Relaxed structures: HfSn3O8

One point defect at a time was put into HfSn3O8: O vacancy (site 3 of 3); Sn vacancy (site 1 of 2). The perfect cell has 36 atoms. Its lattice was held, and the atoms relaxed.

A neutral O vacancy (site 3 of 3) in HfSn3O8 (C2/m), 36-atom cell, relaxed in PBEsol (VASP):
35
Lattice="-4.7784 3.2156 -4.7782 4.7909 3.2156 -4.7906 0.0062 -6.4311 -4.7844" pbc="T T T"
Hf 0.018 0.005 -11.987
O 0.979 1.595 -11.082
O 0.992 -1.584 -11.049
O -1.436 0.012 -10.515
Sn -2.363 -1.603 -9.589
Sn -2.372 1.612 -9.571
Sn 2.265 -1.738 -9.438
O 1.525 0.01 -8.723
O 1.508 3.175 -8.684
O -3.277 -3.212 -8.633
O -3.324 0.009 -8.648
O 1.366 -3.291 -8.515
O -0.893 -1.545 -8.158
O 3.865 -1.595 -8.147
O -0.891 1.611 -8.14
O -0.898 4.826 -8.115
Sn -4.763 0.014 -7.16
Hf 0.044 0.016 -7.212
Sn 0.047 3.213 -7.215
Sn -0.212 -3.189 -6.957
O 0.986 -1.545 -6.275
O 0.964 1.613 -6.266
O 0.904 -4.852 -6.196
O -3.853 1.624 -6.23
O -1.429 3.22 -5.752
O -1.409 0.043 -5.749
O 3.337 0.011 -5.722
O 3.292 3.209 -5.654
Sn -2.285 -1.622 -4.875
Sn -2.372 1.613 -4.794
Sn 2.357 1.586 -4.743
O 1.454 -0.016 -3.835
O -0.906 -1.61 -3.331
O -0.973 1.58 -3.29
Hf -0.023 0.022 -2.367

A neutral Sn vacancy (site 1 of 2) in HfSn3O8 (C2/m), 36-atom cell, spin-polarized, relaxed in PBEsol (VASP):
{"group": "P-1", "cell": {"a": 7.484, "b": 7.5, "c": 8.016, "alpha": 87.84, "beta": 87.95, "gamma": 79.39}, "sites": [["Hf", "1a", 0, 0, 0], ["Hf", "2i", 0.3352, 0.3351, 0.3311], ["O", "2i", 0.0483, 0.7449, 0.8967], ["O", "2i", 0.0803, 0.8826, 0.2314], ["O", "2i", 0.0877, 0.2859, 0.437], ["O", "2i", 0.1132, 0.4213, 0.7675], ["O", "2i", 0.2175, 0.9124, 0.5661], ["O", "2i", 0.2388, 0.0533, 0.8978], ["O", "2i", 0.2528, 0.4496, 0.1021], ["O", "2i", 0.2829, 0.5884, 0.4389], ["O", "2i", 0.3796, 0.0784, 0.2619], ["O", "2i", 0.4108, 0.2261, 0.5675], ["O", "2i", 0.4198, 0.6162, 0.7678], ["O", "2i", 0.4453, 0.7441, 0.1068], ["Sn", "1c", 0, 0.5, 0], ["Sn", "1e", 0.5, 0.5, 0], ["Sn", "2i", 0.1655, 0.6675, 0.6665], ["Sn", "2i", 0.1686, 0.1658, 0.6674], ["Sn", "2i", 0.3343, 0.8311, 0.331]]}
